Relaxed structures: ZrPtS2Se2

Biaxial strain was applied to a sheet of ZrPtS2Se2 in its plane. Positive strain is tensile. Only the atoms relaxed in the strained cells.

A sheet of ZrPtS2Se2, relaxed in LDA (VASP):
6
Lattice="5.9307 0 0 0 3.6132 0 0 0 16.2707" pbc="T T F"
S 2.164 0 6.495
S 4.848 1.807 6.757
Zr 0.252 0 7.994
Pt 2.813 1.807 8.008
Se 3.782 0 9.403
Se 0.969 1.807 9.761

A sheet of ZrPtS2Se2, -0.75% biaxial strain in its plane, relaxed in r2SCAN (VASP):
6
Lattice="6.0583 0 0 0 3.6478 0 0 0 16.2707" pbc="T T F"
S 2.194 0 6.519
S 4.949 1.824 6.723
Zr 0.216 0 7.973
Pt 2.913 1.824 8.026
Se 3.869 0 9.438
Se 1.004 1.824 9.739

A sheet of ZrPtS2Se2, -0.75% biaxial strain in its plane, relaxed in PBEsol (GPAW):
6
Lattice="5.9317 0 0 0 3.6081 0 0 0 16.2707" pbc="T T F"
S 2.156 0 6.482
S 4.853 1.804 6.735
Zr 0.247 0 7.994
Pt 2.818 1.804 8.01
Se 3.785 0 9.422
Se 0.971 1.804 9.775

A sheet of ZrPtS2Se2, -0.75% biaxial strain in its plane, relaxed in LDA (SIESTA):
6
Lattice="5.9031 0 0 0 3.5938 0 0 0 16.2707" pbc="T T F"
S 2.144 0 6.471
S 4.838 1.797 6.725
Zr 0.243 0 7.991
Pt 2.806 1.797 7.998
Se 3.782 0 9.447
Se 0.945 1.797 9.786

A sheet of ZrPtS2Se2, +0.75% biaxial strain in its plane, relaxed in r2SCAN (VASP):
6
Lattice="6.1499 0 0 0 3.703 0 0 0 16.2707" pbc="T T F"
S 2.23 0 6.553
S 5.02 1.851 6.745
Zr 0.209 0 7.963
Pt 2.968 1.851 8.03
Se 3.923 0 9.42
Se 1.026 1.851 9.706

A sheet of ZrPtS2Se2, +0.75% biaxial strain in its plane, relaxed in PBEsol (GPAW):
6
Lattice="6.0214 0 0 0 3.6626 0 0 0 16.2707" pbc="T T F"
S 2.19 0 6.51
S 4.923 1.831 6.766
Zr 0.247 0 7.988
Pt 2.867 1.831 8.011
Se 3.836 0 9.396
Se 0.99 1.831 9.748

A sheet of ZrPtS2Se2, +0.75% biaxial strain in its plane, relaxed in LDA (SIESTA):
6
Lattice="5.9923 0 0 0 3.6482 0 0 0 16.2707" pbc="T T F"
S 2.18 0 6.501
S 4.906 1.824 6.754
Zr 0.242 0 7.984
Pt 2.856 1.824 7.999
Se 3.834 0 9.424
Se 0.964 1.824 9.758

A sheet of ZrPtS2Se2, +1.5% biaxial strain in its plane, relaxed in r2SCAN (VASP):
6
Lattice="6.1957 0 0 0 3.7305 0 0 0 16.2707" pbc="T T F"
S 2.248 0 6.571
S 5.055 1.865 6.757
Zr 0.205 0 7.956
Pt 2.995 1.865 8.033
Se 3.95 0 9.413
Se 1.036 1.865 9.689

A sheet of ZrPtS2Se2, +1.5% biaxial strain in its plane, relaxed in PBEsol (GPAW):
6
Lattice="6.0662 0 0 0 3.6899 0 0 0 16.2707" pbc="T T F"
S 2.208 0 6.524
S 4.957 1.845 6.78
Zr 0.246 0 7.984
Pt 2.892 1.845 8.012
Se 3.862 0 9.385
Se 1 1.845 9.734

A sheet of ZrPtS2Se2, +1.5% biaxial strain in its plane, relaxed in LDA (VASP):
6
Lattice="6.02 0 0 0 3.6676 0 0 0 16.2707" pbc="T T F"
S 2.199 0 6.523
S 4.916 1.834 6.788
Zr 0.252 0 7.987
Pt 2.861 1.834 8.009
Se 3.833 0 9.378
Se 0.989 1.834 9.733
